Relaxed structures: MgPt

The crystal structure of MgPt was changed from P213 to CuPt type or CsCl type. The composition was held, and the atoms and the lattice relaxed within each structure's symmetry.

MgPt (P213), unstable to distortion according to a learned potential, relaxed in r2SCAN (VASP):
{"group": "P2_13", "cell": {"a": 5.04}, "sites": [["Mg", "4a", 0.1556, 0.3444, 0.6556], ["Pt", "4a", 0.1474, 0.1474, 0.1474]]}

MgPt (R-3m), unstable to distortion according to a learned potential, relaxed in r2SCAN (VASP):
{"group": "R-3m", "cell": {"a": 2.97, "c": 12.592}, "sites": [["Mg", "3a", 0, 0, 0], ["Pt", "3b", 0, 0, 0.5]]}

MgPt (R-3m), unstable to distortion according to a learned potential, relaxed in PBEsol (GPAW):
{"group": "R-3m", "cell": {"a": 2.936, "c": 12.759}, "sites": [["Mg", "3a", 0, 0, 0], ["Pt", "3b", 0, 0, 0.5]]}

MgPt (R-3m), unstable to distortion according to a learned potential, relaxed in PBE (CP2K):
{"group": "R-3m", "cell": {"a": 2.984, "c": 12.935}, "sites": [["Mg", "3a", 0, 0, 0], ["Pt", "3b", 0, 0, 0.5]]}

MgPt (Pm-3m), unstable to distortion according to a learned potential, relaxed in r2SCAN (VASP):
{"group": "Pm-3m", "cell": {"a": 3.134}, "sites": [["Mg", "1a", 0, 0, 0], ["Pt", "1b", 0.5, 0.5, 0.5]]}

MgPt (Pm-3m), unstable to distortion according to a learned potential, relaxed in PBEsol (GPAW):
{"group": "Pm-3m", "cell": {"a": 3.131}, "sites": [["Mg", "1a", 0, 0, 0], ["Pt", "1b", 0.5, 0.5, 0.5]]}

MgPt (Pm-3m), unstable to distortion according to a learned potential, relaxed in PBE (CP2K):
{"group": "Pm-3m", "cell": {"a": 3.181}, "sites": [["Mg", "1a", 0, 0, 0], ["Pt", "1b", 0.5, 0.5, 0.5]]}
